Relaxed structures from a DFT study of Cr on Ca's site in CaF2 (Fm-3m)

They can include metastable forms and reference structures, such as a clean host or a free molecule. Learned potentials proposed many of the starting structures, and made any amorphous part.

A periodic cell (Ca19CrF40, charge +2, atomic moments summing to 1.8 μB), relaxed in r2SCAN:
60
Lattice="-2.7192 5.4383 8.1575 8.1575 5.4383 2.7192 -8.1575 5.4383 -2.7192" pbc="T T T"
F -4.221 4.076 -1.34
F -6.476 7.161 -1.056
Ca -2.774 2.793 -0.016
Ca -5.421 5.536 0.046
Ca -2.749 8.083 0.026
F -1.231 9.591 1.108
F 1.095 10.087 1.083
F 1.4 4.295 1.338
F 1.355 7.022 1.343
F -1.352 3.978 1.382
F -4.076 4.095 1.399
F -4.058 6.796 1.42
F -1.364 6.784 1.436
F -4.011 9.507 1.364
F -6.826 6.793 1.47
Ca 2.786 5.474 2.721
Ca -5.437 8.149 2.73
Ca -2.751 10.836 2.735
Ca 0.104 2.785 2.758
Ca -2.716 5.404 2.776
Ca -0.029 8.11 2.782
F 7.332 6.507 3.801
F -1.379 12.238 3.917
F -1.401 9.49 4.013
F 1.355 9.504 3.951
F 1.428 4.115 4.094
F -4.074 6.79 4.14
F 1.4 6.787 4.071
F 4.238 6.812 4.075
F -6.861 9.515 4.082
F -4.106 9.511 4.095
F -4.134 12.2 4.054
F -1.325 4.072 4.156
F -9.771 9.587 4.193
F -1.348 6.802 4.259
Ca 0.052 5.415 5.431
Ca -2.775 8.18 5.442
Ca 2.711 8.163 5.424
Ca -0.01 10.849 5.397
Ca -5.482 10.881 5.428
Ca -2.71 13.508 5.356
F 1.354 9.527 6.743
F -1.346 12.228 6.732
F 1.236 6.826 6.792
F -1.378 9.411 6.776
F -4.134 9.49 6.798
F -6.693 12.215 6.795
F 1.348 12.236 6.812
F -4.045 12.287 6.802
F -3.981 6.545 6.907
F 4.077 9.483 6.874
F -1.636 6.51 7.302
Ca 2.668 10.878 8.093
Ca 0.019 13.574 8.112
Ca 0.045 8.225 8.229
Ca -2.722 10.898 8.153
F 1.472 9.524 9.525
F 1.415 12.261 9.497
F 4.218 9.649 9.645
Cr 5.302 10.73 10.734

A periodic cell (Ca19CrF40, atomic moments summing to 3.5 μB), relaxed in r2SCAN:
60
Lattice="-2.7192 5.4383 8.1575 8.1575 5.4383 2.7192 -8.1575 5.4383 -2.7192" pbc="T T T"
F -6.984 6.723 -1.55
F -4.146 4.074 -1.344
F -4.146 6.804 -1.345
Cr 0.001 0.003 0.002
Ca -2.717 2.711 0.033
Ca -5.481 5.439 -0.039
Ca 0.001 5.439 0.001
Ca -2.716 8.169 0.034
F 1.175 9.592 1.17
F -1.355 4.098 1.342
F -6.792 6.8 1.294
F -1.355 6.779 1.342
F -4.089 4.09 1.371
F 1.389 4.053 1.361
F -4.088 6.789 1.371
F 1.389 6.824 1.362
F -4.122 9.52 1.354
F -1.462 9.473 1.462
Ca -0.027 2.714 2.7
Ca -2.728 5.439 2.724
Ca 2.721 5.44 2.712
Ca -5.438 8.16 2.72
Ca -0.027 8.164 2.701
Ca -2.734 10.877 2.749
F -1.375 4.078 4.032
F -1.374 6.8 4.033
F -9.411 9.472 3.979
F 1.366 9.516 4.015
F 1.351 4.07 4.069
F -4.083 6.799 4.144
F 1.351 6.808 4.069
F 4.037 6.798 4.074
F -6.753 9.519 4.085
F -4.068 9.508 4.09
F -1.342 9.517 4.126
F -4.068 12.246 4.09
F -1.343 12.239 4.126
F 6.696 6.843 4.178
Ca 0.016 5.438 5.41
Ca 2.72 8.156 5.439
Ca -5.438 10.877 5.446
Ca 0.01 10.877 5.435
Ca -2.692 8.153 5.457
Ca -2.691 13.604 5.46
F -1.257 6.842 6.699
F 1.404 6.797 6.804
F -4.106 9.493 6.797
F -1.362 9.536 6.817
F 1.371 9.527 6.787
F -1.363 12.217 6.817
F 1.371 12.226 6.788
F -4.107 12.264 6.798
F 4.075 9.516 6.865
F -3.893 6.726 6.987
Ca 0 8.149 8.125
Ca -0.001 13.605 8.125
Ca 2.764 10.877 8.197
F 1.43 9.512 9.503
F 1.428 12.242 9.503
F 4.269 9.596 9.711

A periodic cell (Ca19CrF40, charge -2, atomic moments summing to 3.6 μB), relaxed in r2SCAN:
60
Lattice="-2.7192 5.4383 8.1575 8.1575 5.4383 2.7192 -8.1575 5.4383 -2.7192" pbc="T T T"
F -6.736 6.82 -1.503
Ca -2.764 2.749 -0.06
Ca -2.749 8.152 -0.062
Ca -5.518 5.427 -0.002
Cr -0.009 10.874 0.888
F -1.435 9.488 1.229
F -4.093 4.08 1.314
F -1.363 4.183 1.305
F -4.077 6.792 1.322
F 4.019 6.787 1.342
F -1.372 6.858 1.326
F 1.33 4.007 1.359
F 4.009 4.094 1.361
F 1.311 6.689 1.371
F -6.72 6.872 1.398
F -4.075 9.514 1.356
F 1.68 9.18 1.554
Ca -0.02 2.644 2.732
Ca -2.708 5.447 2.665
Ca 2.672 5.424 2.714
Ca -5.395 8.183 2.714
Ca -0.002 8.22 2.732
Ca -2.631 10.891 2.746
F -1.364 4.086 4.023
F -4.07 6.797 4.028
F -1.38 6.772 4.012
F -9.397 9.434 3.995
F 1.352 4.081 4.079
F 1.314 6.806 4.085
F 3.973 6.758 4.053
F -1.42 9.438 4.144
F -6.735 9.521 4.055
F -4.057 9.525 4.076
F -4.034 12.252 4.079
F 1.41 9.476 4.209
F -1.39 12.29 4.225
F 6.459 7.134 4.278
Ca -0.02 5.433 5.435
Ca 2.759 8.134 5.442
Ca -5.398 10.889 5.418
Ca 0.007 10.876 5.358
Ca -2.73 8.104 5.472
Ca -2.714 13.657 5.483
F -1.219 6.915 6.645
F -4.208 6.891 6.711
F 4.099 9.542 6.731
F -6.714 9.561 6.731
F 1.429 6.783 6.787
F -4.039 9.539 6.776
F 1.389 9.515 6.816
F -1.337 9.561 6.798
F -6.806 12.238 6.765
F -4.067 12.209 6.791
F -1.347 12.214 6.829
F 1.388 12.224 6.763
Ca 0.013 8.168 8.095
Ca -2.71 10.877 8.149
Ca 0.033 13.568 8.096
Ca 2.73 10.883 8.162
F 3.929 9.409 9.372

A periodic cell (Ca19CrF40, charge -4, atomic moments summing to 3.6 μB), relaxed in r2SCAN:
60
Lattice="-2.7192 5.4383 8.1575 8.1575 5.4383 2.7192 -8.1575 5.4383 -2.7192" pbc="T T T"
F -4.086 4.094 -1.256
F -6.616 6.952 -1.073
Ca -2.599 2.565 -0.131
Ca -5.437 5.413 0.025
Ca -2.727 8.148 0.005
Ca 0.002 5.461 0.098
F -1.407 6.786 1.343
F -4.092 3.976 1.377
F 4.023 4.01 1.412
F -1.342 4.099 1.373
F -4.091 6.751 1.354
F 1.284 6.789 1.443
F -4.122 9.427 1.405
F -1.423 9.426 1.44
F 1.317 4.098 1.457
F -6.781 6.719 1.518
F 3.883 6.695 1.468
F 1.422 9.417 1.498
Ca -2.74 5.315 2.675
Ca -2.701 10.857 2.688
Ca 0.026 2.678 2.807
Ca 2.696 5.332 2.787
Ca -0.028 8.163 2.812
Ca -5.469 8.091 2.898
F -4.047 6.631 3.944
F -1.436 6.694 3.929
F -4.022 9.523 4.02
F -1.35 4.038 4.094
F 1.386 6.697 4.058
F 4.012 6.71 4.123
F -9.465 9.363 4.059
F -6.845 9.512 4.102
F 1.404 9.513 4.121
F -1.405 9.566 4.076
F -4.004 12.176 4.108
F 1.35 4.012 4.187
F -1.283 12.18 4.247
F 6.621 7 4.393
Ca -0.102 5.582 5.542
Ca -2.688 8.074 5.503
Ca 2.657 8.088 5.494
Ca -5.378 10.689 5.498
Ca -0.004 10.701 5.547
Ca -2.701 13.546 5.471
F -5.246 7.953 5.622
F -0.146 7.978 5.636
F 4.113 9.413 6.774
F 1.242 12.147 6.831
F -6.72 12.169 6.817
F -4.069 12.174 6.815
F 1.552 6.657 6.912
F 1.494 9.53 6.925
F -3.949 9.581 6.903
F -1.381 12.213 6.91
F -1.388 9.604 6.98
Cr -2.732 5.68 7.517
Ca -0.061 8.02 8.059
Ca 0.02 13.597 8.238
Ca 2.771 11.006 8.28
F 4.013 9.34 9.454

A periodic cell (Ca19CrF40, charge -3, atomic moments summing to 3.9 μB), relaxed in r2SCAN:
60
Lattice="-2.7192 5.4383 8.1575 8.1575 5.4383 2.7192 -8.1575 5.4383 -2.7192" pbc="T T T"
F -6.645 7.045 -1.201
Ca -2.801 2.698 -0.051
Ca -5.5 5.311 -0.082
Ca -2.76 8.184 -0.035
Cr 0.387 10.518 0.436
F -1.388 4.078 1.276
F 1.308 4.147 1.331
F 1.228 6.709 1.288
F -4.138 6.845 1.31
F -1.415 6.757 1.279
F -4.223 9.574 1.32
F 4.004 4.086 1.362
F -4.006 4.159 1.384
F -6.856 6.838 1.407
F -1.657 9.33 1.533
F 2.562 8.33 2.592
Ca -0.042 2.723 2.673
Ca -2.727 5.508 2.661
Ca 2.645 5.546 2.689
Ca -5.491 8.191 2.674
Ca 0.115 8.261 2.66
Ca -2.699 10.894 2.699
F -9.34 9.333 3.795
F -1.424 4.136 3.954
F 1.276 4.102 4.035
F -4.104 6.821 4.002
F -1.39 6.849 4.011
F -4.066 9.53 4.03
F -6.74 9.598 4.016
F -4.084 12.287 4.025
F 1.273 6.76 4.135
F 4.08 6.767 4.102
F 6.715 6.863 4.088
F -1.401 12.292 4.095
F -1.374 9.581 4.151
F 1.276 9.635 4.243
Ca 2.701 8.206 5.297
Ca -0.051 5.465 5.439
Ca -2.722 8.154 5.428
Ca -5.425 10.926 5.362
Ca -2.759 13.652 5.43
Ca -0.038 10.956 5.486
F -4.188 6.928 6.669
F -1.323 6.877 6.712
F -6.636 9.577 6.684
F -4.047 9.571 6.722
F 4.047 9.55 6.736
F -6.754 12.237 6.746
F -4.097 12.253 6.736
F 1.389 6.873 6.757
F -1.361 9.534 6.809
F 1.35 9.56 6.832
F -1.418 12.214 6.8
F 1.337 12.307 6.814
Ca -0.018 8.156 8.146
Ca -2.774 10.877 8.11
Ca 2.724 10.901 8.149
Ca -0.091 13.68 8.297
F 3.966 9.484 9.421
F 1.349 12.15 9.457

A periodic cell (Ca19CrF40, charge -1, atomic moments summing to 4.1 μB), relaxed in r2SCAN:
60
Lattice="-2.7192 5.4383 8.1575 8.1575 5.4383 2.7192 -8.1575 5.4383 -2.7192" pbc="T T T"
F -6.815 6.77 -1.374
Cr 0.001 0.001 0.001
Ca -2.708 2.707 -0.004
Ca -5.456 5.43 -0.021
Ca 0.001 5.439 0.001
Ca -2.7 8.185 0.005
F -1.357 4.098 1.335
F -4.081 6.805 1.337
F -1.364 6.775 1.334
F 1.36 4.048 1.372
F -4.084 4.078 1.356
F 4.08 4.079 1.364
F -6.791 6.799 1.357
F 1.335 6.752 1.371
F 4.035 6.79 1.368
F -4.124 9.526 1.355
F -1.458 9.429 1.468
F 1.456 9.407 1.459
Ca -0.016 2.692 2.7
Ca -2.72 5.441 2.697
Ca 2.697 5.434 2.722
Ca -5.436 8.161 2.714
Ca -0.008 8.17 2.713
Ca -2.703 10.879 2.718
F -1.376 4.081 4.029
F -4.077 6.791 4.033
F -1.373 6.792 4.03
F -9.409 9.434 3.986
F 1.333 4.073 4.082
F 1.341 6.803 4.088
F 4.032 6.794 4.077
F -6.749 9.523 4.082
F -4.057 9.514 4.072
F -1.344 9.524 4.129
F 1.36 9.525 4.126
F -4.051 12.243 4.077
F -1.341 12.236 4.13
F 6.692 6.883 4.173
Ca -0.014 5.437 5.441
Ca -2.71 8.147 5.446
Ca 2.719 8.156 5.445
Ca -5.414 10.883 5.437
Ca 0.003 10.875 5.462
Ca -2.701 13.624 5.458
F -4.173 6.909 6.7
F -1.259 6.888 6.691
F 1.407 6.791 6.803
F -6.752 9.526 6.79
F -1.353 9.541 6.825
F 1.363 9.512 6.822
F 4.074 9.518 6.802
F -4.052 9.564 6.788
F -6.797 12.237 6.794
F -1.361 12.219 6.823
F 1.367 12.239 6.803
F -4.077 12.268 6.787
Ca -0.017 8.132 8.154
Ca 2.739 10.887 8.18
Ca -0.009 13.609 8.163
F 4.098 9.547 9.533

A periodic cell (Ca19CrF40, charge +1, atomic moments summing to 2.7 μB), relaxed in r2SCAN:
60
Lattice="-2.7192 5.4383 8.1575 8.1575 5.4383 2.7192 -8.1575 5.4383 -2.7192" pbc="T T T"
Cr -8.148 5.445 -2.711
F -4.137 4.069 -1.342
F -6.563 7.076 -1.113
Ca -2.717 2.728 0.019
Ca 0.007 5.445 0.008
Ca -5.402 5.523 0.039
Ca -2.728 8.123 -0.046
F -1.196 9.649 0.972
F 1.235 9.951 1.232
F -4.059 4.087 1.336
F -1.36 4.039 1.403
F 4.015 4.11 1.397
F 1.343 4.241 1.375
F -4.05 6.813 1.413
F -1.342 6.845 1.406
F 1.388 6.96 1.364
F -3.989 9.512 1.383
F -6.802 6.815 1.466
Ca -2.702 5.439 2.748
Ca 2.755 5.474 2.735
Ca 0.014 8.185 2.717
Ca -2.714 10.875 2.714
Ca 0.08 2.782 2.776
Ca -5.42 8.157 2.751
F 7.201 6.669 3.943
F -1.375 9.508 3.986
F 1.365 9.531 4.007
F -4.124 12.202 4.047
F -1.375 12.246 3.995
F 1.423 4.129 4.127
F 1.372 6.818 4.068
F 4.186 6.809 4.087
F -6.892 9.522 4.086
F -4.077 9.512 4.105
F -1.327 4.087 4.18
F -4.07 6.798 4.164
F -1.329 6.824 4.185
F -9.907 9.654 4.233
Ca 2.715 8.173 5.422
Ca -5.46 10.857 5.436
Ca -0.002 10.889 5.425
Ca -2.784 13.55 5.397
Ca 0.011 5.459 5.458
Ca -2.718 8.143 5.454
F 4.098 9.515 6.705
F 1.289 6.819 6.79
F -4.091 9.371 6.81
F -1.363 9.481 6.766
F 1.347 9.518 6.76
F -4.048 12.09 6.798
F -6.721 12.22 6.776
F 1.354 12.244 6.836
F -1.346 12.287 6.77
F -3.933 6.382 6.94
F -1.498 6.674 7.194
Ca 2.697 10.808 8.134
Ca 0.025 8.208 8.218
Ca 0.01 13.602 8.155
F 3.855 9.256 9.283
F 1.435 12.261 9.515

A periodic cell (Ca19CrF40, charge +3, atomic moments summing to 0.9 μB), relaxed in r2SCAN:
60
Lattice="-2.7192 5.4383 8.1575 8.1575 5.4383 2.7192 -8.1575 5.4383 -2.7192" pbc="T T T"
F -4.269 4.077 -1.345
F -6.497 7.159 -1.05
Ca -2.818 2.848 -0.011
Ca -2.764 8.046 0.039
Ca -5.396 5.521 0.072
F -1.192 9.551 1.031
F 1.053 10.159 1.105
F 1.413 4.289 1.34
F 1.37 7.024 1.34
F -1.361 3.967 1.398
F -4.081 4.114 1.423
F -6.82 6.82 1.433
F -3.981 9.506 1.359
F -4.062 6.794 1.452
F -1.363 6.771 1.456
Ca 2.813 5.477 2.713
Ca -5.414 8.168 2.734
Ca -2.778 10.847 2.743
Ca 0.086 2.841 2.777
Ca -2.715 5.412 2.811
Ca -0.02 8.08 2.8
F 7.41 6.411 3.823
F 1.35 9.513 3.94
F -1.367 12.242 3.884
F -1.408 9.491 3.978
F 1.46 4.119 4.086
F 1.43 6.789 4.069
F 4.252 6.825 4.064
F -6.876 9.508 4.083
F -4.124 9.53 4.096
F -4.147 12.197 4.053
F -1.316 4.077 4.215
F -4.07 6.803 4.182
F -1.34 6.806 4.305
Ca -2.712 13.467 5.334
Ca 0.111 5.428 5.407
Ca -2.775 8.231 5.414
Ca 2.714 8.169 5.43
Ca -0.022 10.832 5.372
Ca -5.5 10.887 5.432
F 1.35 9.536 6.731
F -1.339 12.218 6.717
F 1.223 6.838 6.805
F -1.373 9.398 6.776
F -4.145 9.488 6.801
F -6.721 12.21 6.807
F 1.355 12.224 6.754
F -4.048 12.295 6.809
F 4.085 9.478 6.893
F -3.933 6.501 6.982
F -1.665 14.993 7.007
F -1.631 6.454 7.392
Ca 2.663 10.874 8.065
Ca 0.046 13.53 8.098
Ca 0.08 8.265 8.235
Ca -2.718 10.897 8.156
F 1.512 9.527 9.527
F 1.46 12.266 9.473
F 4.239 9.68 9.605
Cr 5.299 10.695 10.717

A periodic cell (Ca19CrF40, charge +1, atomic moments summing to 2.7 μB), relaxed in r2SCAN:
60
Lattice="-2.7192 5.4383 8.1575 8.1575 5.4383 2.7192 -8.1575 5.4383 -2.7192" pbc="T T T"
F -7.182 6.673 -1.503
F -4.178 4.086 -1.332
F -4.188 6.822 -1.331
Cr -0.006 0.01 0.006
Ca -0.007 5.444 0.005
Ca -5.459 5.453 0.009
Ca -2.719 8.185 0.016
Ca -2.77 2.78 0.077
F 1.211 9.662 0.978
F -1.225 9.931 1.228
F -1.372 4.232 1.348
F -6.791 6.82 1.286
F 1.391 4.045 1.353
F -4.124 4.123 1.416
F -4.069 6.817 1.371
F 1.383 6.85 1.374
F -1.364 6.951 1.39
F -4.01 9.529 1.365
Ca -0.059 2.764 2.731
Ca 2.732 5.451 2.717
Ca -5.421 8.175 2.718
Ca 0.005 8.168 2.731
Ca -2.756 10.954 2.748
Ca -2.737 5.467 2.754
F -9.302 9.279 3.876
F -1.391 4.099 4.019
F -1.375 9.51 4.021
F 1.351 9.523 3.989
F 1.39 4.08 4.066
F 1.324 6.803 4.071
F 3.975 6.816 4.076
F -6.709 9.516 4.095
F -4.058 9.526 4.099
F -4.125 12.25 4.103
F -4.086 6.803 4.182
F -1.36 6.82 4.152
F -1.346 12.229 4.152
F 6.568 7.05 4.294
Ca 0.023 5.373 5.419
Ca -2.743 8.162 5.439
Ca 0.001 10.864 5.418
Ca -2.676 13.563 5.441
Ca 2.687 8.154 5.455
Ca -5.462 10.877 5.454
F 1.275 6.798 6.807
F -1.371 9.377 6.781
F -4.117 9.478 6.797
F 1.334 9.512 6.798
F -1.363 12.097 6.822
F 1.391 12.205 6.752
F -4.126 12.286 6.819
F -1.503 6.4 6.941
F 4.057 9.508 6.886
F -3.94 6.672 7.19
Ca 0.037 13.546 8.091
Ca -0.014 8.148 8.156
Ca 2.722 10.877 8.162
F 1.453 9.507 9.502
F 1.443 12.243 9.502
F 4.451 9.663 9.672

A periodic cell (Ca19CrF40, charge +3, net moment 1 μB), relaxed in HSE06:
60
Lattice="-2.7192 5.4383 8.1575 8.1575 5.4383 2.7192 -8.1575 5.4383 -2.7192" pbc="T T T"
F -4.304 4.092 -1.332
F -6.467 7.207 -1.066
Ca -2.853 2.885 -0.001
Ca -5.437 5.583 0.076
Ca -2.774 8.023 0.05
F -1.186 9.535 0.983
F 1.014 10.195 1.087
F 1.434 4.348 1.332
F 1.37 7.066 1.339
F -1.349 3.937 1.407
F -4.091 4.133 1.434
F -3.967 9.5 1.363
F -6.835 6.813 1.472
F -4.059 6.793 1.463
F -1.359 6.756 1.472
Ca 2.842 5.48 2.716
Ca -5.435 8.146 2.733
Ca 0.142 2.817 2.777
Ca -2.708 5.398 2.823
Ca -0.013 8.061 2.82
Ca -2.808 10.849 2.753
F 7.428 6.367 3.812
F 1.345 9.507 3.918
F -1.387 12.238 3.859
F -1.418 9.494 3.951
F 1.481 4.125 4.08
F 1.453 6.789 4.064
F 4.275 6.835 4.069
F -6.895 9.507 4.081
F -4.142 9.527 4.092
F -4.166 12.195 4.057
F -1.294 4.072 4.231
F -4.06 6.801 4.2
F -1.324 6.809 4.323
Ca -2.701 13.441 5.307
Ca 0.147 5.431 5.382
Ca 2.709 8.18 5.43
Ca -2.772 8.256 5.39
Ca -0.003 10.842 5.36
Ca -5.522 10.889 5.431
F 1.354 9.539 6.722
F -1.332 12.207 6.702
F 1.199 6.837 6.807
F -1.378 9.381 6.765
F -4.165 9.484 6.795
F -6.693 12.205 6.818
F 1.361 12.222 6.791
F -4.034 12.307 6.813
F 4.09 9.473 6.903
F -3.96 6.485 7.022
F -1.689 14.959 7.052
F -1.675 6.41 7.36
Ca 2.644 10.879 8.047
Ca 0.072 13.509 8.105
Ca -2.715 10.9 8.154
Ca 0.076 8.266 8.251
F 1.531 9.521 9.52
F 1.469 12.27 9.487
F 4.259 9.709 9.588
Cr 5.289 10.688 10.696

A periodic cell (Ca19CrF40, charge +2, net moment 2 μB), relaxed in HSE06:
60
Lattice="-2.7192 5.4383 8.1575 8.1575 5.4383 2.7192 -8.1575 5.4383 -2.7192" pbc="T T T"
F -4.235 4.076 -1.337
F -6.465 7.18 -1.047
Ca -2.785 2.802 -0.013
Ca -5.431 5.541 0.044
Ca -2.74 8.08 0.034
F -1.224 9.583 1.096
F 1.085 10.102 1.065
F 1.408 4.318 1.338
F 1.361 7.044 1.343
F -1.351 3.965 1.384
F -4.077 4.099 1.407
F -4.062 6.796 1.418
F -4.006 9.503 1.367
F -6.826 6.795 1.479
F -1.361 6.772 1.45
Ca 2.8 5.477 2.721
Ca -5.437 8.147 2.734
Ca -2.76 10.835 2.735
Ca 0.106 2.784 2.754
Ca -2.715 5.399 2.785
Ca -0.025 8.105 2.784
F 7.341 6.489 3.788
F 1.351 9.502 3.939
F -1.389 12.235 3.905
F -1.407 9.488 4
F 1.432 4.111 4.089
F -4.075 6.792 4.142
F 1.413 6.787 4.07
F 4.25 6.815 4.079
F -6.871 9.515 4.08
F -4.113 9.511 4.096
F -4.141 12.199 4.058
F -1.317 4.072 4.157
F -9.781 9.585 4.192
F -1.338 6.807 4.274
Ca 0.058 5.412 5.425
Ca -2.779 8.184 5.438
Ca 2.709 8.169 5.429
Ca -0.01 10.847 5.391
Ca -5.493 10.883 5.432
Ca -2.703 13.503 5.351
F 1.358 9.539 6.738
F -1.339 12.219 6.722
F 1.222 6.824 6.79
F -1.382 9.398 6.769
F -4.146 9.485 6.797
F -6.681 12.217 6.805
F 1.35 12.237 6.82
F -4.038 12.287 6.803
F -3.981 6.539 6.909
F 4.077 9.481 6.881
F -1.648 6.496 7.313
Ca 2.669 10.883 8.096
Ca 0.02 13.572 8.109
Ca 0.045 8.226 8.229
Ca -2.72 10.9 8.152
F 1.472 9.516 9.518
F 1.413 12.265 9.499
F 4.222 9.658 9.65
Cr 5.295 10.723 10.725

A periodic cell (Ca19CrF40, charge +1, net moment 3 μB), relaxed in HSE06:
60
Lattice="-2.7192 5.4383 8.1575 8.1575 5.4383 2.7192 -8.1575 5.4383 -2.7192" pbc="T T T"
Cr -8.149 5.444 -2.711
F -4.148 4.07 -1.349
F -6.564 7.078 -1.113
Ca -2.717 8.128 -0.052
Ca -2.732 2.741 0.021
Ca 0.006 5.446 0.006
Ca -5.407 5.531 0.033
F -1.191 9.659 0.977
F 1.228 9.95 1.223
F -4.065 4.093 1.332
F -1.361 4.036 1.406
F 4.005 4.104 1.39
F 1.34 4.255 1.375
F -4.051 6.813 1.408
F -1.336 6.85 1.415
F 1.396 6.977 1.361
F -3.978 9.513 1.388
F -6.799 6.817 1.473
Ca -2.707 5.436 2.748
Ca 2.765 5.473 2.735
Ca 0.021 8.175 2.729
Ca -2.729 10.877 2.728
Ca 0.085 2.773 2.774
Ca -5.42 8.152 2.754
F 7.199 6.661 3.933
F -1.375 9.508 3.969
F 1.361 9.53 3.999
F -1.385 12.242 3.988
F 1.429 4.124 4.119
F 1.384 6.818 4.066
F 4.2 6.81 4.089
F -6.904 9.523 4.083
F -4.089 9.513 4.107
F -4.132 12.206 4.053
F -1.32 4.09 4.184
F -4.066 6.8 4.173
F -1.33 6.824 4.204
F -9.905 9.663 4.241
Ca 0.025 5.454 5.446
Ca -2.727 8.156 5.445
Ca 2.716 8.18 5.418
Ca -5.468 10.856 5.439
Ca 0.002 10.896 5.423
Ca -2.788 13.556 5.4
F 4.097 9.513 6.699
F 1.278 6.819 6.785
F -4.098 9.354 6.812
F -1.366 9.478 6.758
F 1.346 9.518 6.764
F -4.046 12.076 6.798
F -6.711 12.226 6.782
F 1.361 12.238 6.84
F -1.343 12.291 6.77
F -3.928 6.38 6.949
F -1.508 6.666 7.192
Ca 2.703 10.801 8.138
Ca 0.029 13.592 8.149
Ca 0.013 8.201 8.225
F 3.856 9.252 9.282
F 1.444 12.26 9.522

A periodic cell (Ca19CrF40, net moment 4 μB), relaxed in HSE06:
60
Lattice="-2.7192 5.4383 8.1575 8.1575 5.4383 2.7192 -8.1575 5.4383 -2.7192" pbc="T T T"
F -6.975 6.725 -1.54
F -4.149 4.076 -1.344
F -4.149 6.802 -1.344
Cr 0.001 0.001 0.001
Ca -2.716 2.71 0.037
Ca -5.471 5.439 -0.03
Ca 0.001 5.439 0.001
Ca -2.716 8.168 0.038
F 1.184 9.59 1.18
F -1.354 4.098 1.341
F -6.79 6.8 1.291
F -1.354 6.779 1.341
F -4.084 4.086 1.379
F 1.391 4.053 1.363
F -4.085 6.792 1.378
F 1.39 6.825 1.363
F -4.123 9.519 1.354
F -1.462 9.472 1.46
Ca -0.032 2.712 2.7
Ca -2.725 5.439 2.725
Ca 2.719 5.439 2.717
Ca -5.437 8.165 2.72
Ca -0.032 8.165 2.7
Ca -2.728 10.877 2.744
F -1.376 4.078 4.03
F -1.375 6.8 4.031
F -9.412 9.472 3.98
F 1.368 9.516 4.011
F 1.346 4.071 4.07
F -4.085 6.8 4.148
F 1.346 6.807 4.07
F 4.035 6.798 4.074
F -6.752 9.519 4.086
F -4.063 9.509 4.089
F -1.342 9.517 4.129
F -4.063 12.246 4.089
F -1.342 12.239 4.128
F 6.696 6.843 4.178
Ca 0.011 5.439 5.415
Ca 2.72 8.152 5.439
Ca -5.437 10.878 5.442
Ca 0.008 10.877 5.434
Ca -2.685 8.151 5.458
Ca -2.685 13.604 5.458
F -1.256 6.843 6.7
F 1.405 6.798 6.804
F -4.108 9.493 6.796
F -1.364 9.537 6.818
F 1.367 9.524 6.78
F -1.363 12.217 6.818
F 1.367 12.231 6.78
F -4.108 12.265 6.796
F 4.072 9.517 6.869
F -3.902 6.728 6.978
Ca -0.002 8.148 8.121
Ca -0.002 13.607 8.121
Ca 2.754 10.878 8.189
F 1.433 9.514 9.503
F 1.431 12.241 9.503
F 4.258 9.592 9.699

A periodic cell (Ca19CrF40, charge -1, net moment 5 μB), relaxed in HSE06:
60
Lattice="-2.7192 5.4383 8.1575 8.1575 5.4383 2.7192 -8.1575 5.4383 -2.7192" pbc="T T T"
F -6.709 6.882 -1.263
Cr 0.001 0 0.001
Ca -2.705 2.697 -0.008
Ca -5.447 5.442 -0.016
Ca 0.001 5.439 0.001
Ca -2.704 8.18 -0.011
F -4.079 4.075 1.342
F -1.363 4.095 1.34
F -4.08 6.802 1.343
F -1.363 6.786 1.339
F 1.339 4.099 1.367
F 4.04 4.085 1.371
F -6.797 6.793 1.404
F 1.341 6.783 1.367
F 4.043 6.796 1.368
F -4.11 9.522 1.359
F -1.427 9.459 1.427
F 1.431 9.454 1.434
Ca -0.004 2.698 2.709
Ca -2.719 5.439 2.697
Ca 2.698 5.44 2.722
Ca -5.437 8.158 2.721
Ca -0.006 8.182 2.706
Ca -2.7 10.878 2.706
F -1.368 4.085 4.044
F -4.078 6.793 4.044
F -1.366 6.796 4.041
F -9.444 9.455 4.012
F 1.342 4.076 4.085
F 1.339 6.803 4.083
F 4.043 6.794 4.078
F 6.726 6.861 4.147
F -6.761 9.522 4.081
F -4.057 9.514 4.075
F -1.351 9.521 4.118
F 1.361 9.524 4.115
F -4.059 12.24 4.074
F -1.349 12.232 4.115
Ca 2.72 8.159 5.438
Ca -5.415 10.877 5.437
Ca -2.713 13.619 5.45
Ca -0.017 5.439 5.453
Ca -2.711 8.134 5.453
Ca 0.001 10.877 5.462
F -4.148 6.863 6.725
F -1.29 6.858 6.732
F 1.393 6.794 6.8
F -6.76 9.521 6.791
F -4.058 9.534 6.792
F -1.354 9.53 6.82
F 1.363 9.514 6.816
F 4.08 9.524 6.755
F -6.757 12.232 6.788
F -4.056 12.217 6.792
F -1.354 12.222 6.819
F 1.362 12.241 6.817
Ca -0.013 8.136 8.17
Ca 2.73 10.874 8.175
Ca -0.012 13.619 8.166
F 3.991 9.434 9.422
